Crystal record: TiNbMo2 (C2/m)

The starting structure is that of Nb (Im-3m), with 1/2 of the Nb replaced by Mo and 1/4 of the Nb replaced by Ti in one ordered arrangement.

Structure relaxed by PBE in our DFT code. Relaxed separately: the machine-learned potential PET-OMat-S and PBEsol (VASP).

Computing times, on virtual CPUs of a shared Intel Xeon (Granite Rapids) server
Method | k-points | One run
PBE (our DFT code) | 9×9×15 | 2 min on 1 CPU
PBEsol (VASP) | 9×9×15 | not given
r2SCAN (our DFT code) | 9×9×15 | 1.9 min on 1 CPU
PET-OMat-S | n/a | under 1 s on 1 CPU
One run is the wall time to compute the 4-atom cell from scratch, at fixed geometry with those k-points, plus any analysis of its bands, orbitals and charges, which differs between methods.

The density of states is a broadened average over interpolated bands, and can be 20% or more from the value at the Fermi level itself. The Fermi velocity is from interpolated bands, which at times puts it 10 to 20% too low.

data_TiNbMo2
_symmetry_space_group_name_H-M 'C2/m'
_symmetry_Int_Tables_number 12
_cell_length_a 5.632
_cell_length_b 8.83
_cell_length_c 2.827
_cell_angle_alpha 90
_cell_angle_beta 111.09
_cell_angle_gamma 90
loop_
_atom_site_label
_atom_site_fract_x
_atom_site_fract_y
_atom_site_fract_z
Ti1 0 0 0.5
Nb1 0 0.5 0.5
Mo1 0.25 0.25 0

At 0 K, PBE finds no imaginary vibration at the zone centre.

Property | Method and value
Formation energy (eV/atom) | PBE gives −0.070, PET-OMat-S gives −0.058, PBEsol gives −0.080
Volume per atom (Å³) | PBE gives 16.40, PET-OMat-S gives 16.46, PBEsol gives 15.84
Bulk modulus (GPa) | PBE gives 194, PET-OMat-S gives 188
Density of states at E_F (states/eV per atom) | PBE gives 1.13, PBEsol gives 1.09
Shear modulus (GPa) | PBE gives 55, PET-OMat-S gives 42
Debye temperature from elasticity (K) | PBE gives 338, PET-OMat-S gives 297
Highest phonon at Γ (cm⁻¹) | PBE gives 252, PET-OMat-S gives 246
Mean Fermi velocity (10⁵ m/s) | PBE gives 4.5, PBEsol gives 4.7

It has no band gap in PBE, and the states at the Fermi level are mainly Ti d and Mo d.